Relaxed structures: MoPAs

In MoPAs, one P atom in 12 was replaced by Se or Te. All runs used one cell of 36 atoms, in which the atoms and the lattice relaxed.

Se substituting for P in MoPAs (C2/m), 1 in 12, relaxed in r2SCAN:
36
Lattice="-0.5814 4.9104 -6.5918 -0.5814 -4.9104 -6.5918 -8.8235 0 0.0218" pbc="T T T"
Se -8.959 0 -12.995
Mo -3.699 0 -11.282
As -1.812 -1.64 -10.581
As -6.232 0 -10.589
As -1.812 1.64 -10.581
As -4.342 -1.638 -9.17
As -4.342 1.638 -9.17
As -8.745 0 -9.145
Mo -2.474 -3.266 -8.472
Mo -6.875 -1.648 -8.459
Mo -2.463 0 -8.469
Mo -6.875 1.648 -8.459
Mo -2.474 3.266 -8.472
P -1.69 -1.635 -6.754
P -1.69 1.635 -6.754
P -6.076 -3.245 -6.743
P -6.105 0 -6.746
P -6.076 3.245 -6.743
P -3.865 -3.251 -6.411
P -8.272 -1.614 -6.414
P -3.865 0 -6.42
P -8.272 1.614 -6.414
P -3.865 3.251 -6.411
Mo -7.502 -3.241 -4.686
Mo -3.095 -1.63 -4.704
Mo -7.511 0 -4.695
Mo -3.095 1.63 -4.704
Mo -7.502 3.241 -4.686
As -5.628 -1.623 -3.975
As -1.225 0 -4.005
As -5.628 1.623 -3.975
As -8.166 -1.648 -2.603
As -3.761 0 -2.588
As -8.166 1.648 -2.603
Mo -6.276 0 -1.859
P -1.315 0 -0.176

Se substituting for P in MoPAs (C2/m), 1 in 12, relaxed in PBEsol:
36
Lattice="-0.5893 4.8389 -6.556 -0.5893 -4.8389 -6.556 -8.7839 0 0.0076" pbc="T T T"
Se -8.929 0 -12.94
Mo -3.699 0 -11.22
As -6.206 0 -10.558
As -1.808 -1.615 -10.545
As -1.808 1.615 -10.545
As -4.35 -1.613 -9.106
As -8.735 0 -9.088
As -4.35 1.613 -9.106
Mo -2.477 -3.218 -8.435
Mo -6.86 -1.62 -8.428
Mo -2.466 0 -8.432
Mo -6.86 1.62 -8.428
Mo -2.477 3.218 -8.435
P -6.07 -3.199 -6.715
P -1.702 -1.61 -6.718
P -6.095 0 -6.716
P -1.702 1.61 -6.718
P -6.07 3.199 -6.715
P -3.851 -3.201 -6.382
P -8.237 -1.591 -6.391
P -3.849 0 -6.39
P -8.237 1.591 -6.391
P -3.851 3.201 -6.382
Mo -7.475 -3.201 -4.668
Mo -3.088 -1.607 -4.676
Mo -7.482 0 -4.674
Mo -3.088 1.607 -4.676
Mo -7.475 3.201 -4.668
As -5.597 -1.602 -3.983
As -1.213 0 -4.003
As -5.597 1.602 -3.983
As -8.147 -1.624 -2.581
As -3.76 0 -2.558
As -8.147 1.624 -2.581
Mo -6.255 0 -1.864
P -1.313 0 -0.178

Te substituting for P in MoPAs (C2/m), 1 in 12, relaxed in r2SCAN:
36
Lattice="-0.591 4.9265 -6.6225 -0.591 -4.9265 -6.6225 -8.8538 0 0.0113" pbc="T T T"
Te -9.046 0 -13.08
Mo -3.744 0 -11.324
As -1.833 -1.644 -10.624
As -6.277 0 -10.64
As -1.833 1.644 -10.624
As -4.369 -1.64 -9.212
As -8.774 0 -9.189
As -4.369 1.64 -9.212
Mo -2.509 -3.257 -8.52
Mo -6.903 -1.649 -8.497
Mo -2.478 0 -8.514
Mo -6.903 1.649 -8.497
Mo -2.509 3.257 -8.52
P -6.114 -3.252 -6.787
P -1.698 -1.636 -6.793
P -6.124 0 -6.785
P -1.698 1.636 -6.793
P -6.114 3.252 -6.787
P -3.871 0 -6.454
P -3.896 -3.246 -6.438
P -8.298 -1.61 -6.447
P -8.298 1.61 -6.447
P -3.896 3.246 -6.438
Mo -7.51 -3.209 -4.68
Mo -3.098 -1.634 -4.733
Mo -7.533 0 -4.731
Mo -3.098 1.634 -4.733
Mo -7.51 3.209 -4.68
As -5.629 -1.62 -4.006
As -1.225 0 -4.026
As -5.629 1.62 -4.006
As -8.189 -1.654 -2.623
As -3.755 0 -2.617
As -8.189 1.654 -2.623
Mo -6.26 0 -1.926
P -1.464 0 -0.201

Te substituting for P in MoPAs (C2/m), 1 in 12, relaxed in PBEsol:
36
Lattice="-0.6005 4.854 -6.5874 -0.6005 -4.854 -6.5874 -8.8153 0 -0.0048" pbc="T T T"
Te -9.038 0 -13.027
Mo -3.746 0 -11.265
As -1.831 -1.618 -10.587
As -6.254 0 -10.614
As -1.831 1.618 -10.587
As -4.38 -1.614 -9.152
As -4.38 1.614 -9.152
As -8.767 0 -9.139
Mo -2.512 -3.206 -8.484
Mo -6.891 -1.622 -8.469
Mo -2.483 0 -8.478
Mo -6.891 1.622 -8.469
Mo -2.512 3.206 -8.484
P -6.11 -3.204 -6.76
P -1.71 -1.612 -6.758
P -6.116 0 -6.758
P -1.71 1.612 -6.758
P -6.11 3.204 -6.76
P -3.886 -3.191 -6.41
P -8.264 -1.585 -6.427
P -3.856 0 -6.425
P -8.264 1.585 -6.427
P -3.886 3.191 -6.41
Mo -7.484 -3.166 -4.664
Mo -3.091 -1.61 -4.707
Mo -7.505 0 -4.711
Mo -3.091 1.61 -4.707
Mo -7.484 3.166 -4.664
As -5.598 -1.597 -4.013
As -1.212 0 -4.026
As -5.598 1.597 -4.013
As -8.171 -1.629 -2.605
As -3.752 0 -2.587
As -8.171 1.629 -2.605
Mo -6.238 0 -1.928
P -1.468 0 -0.205
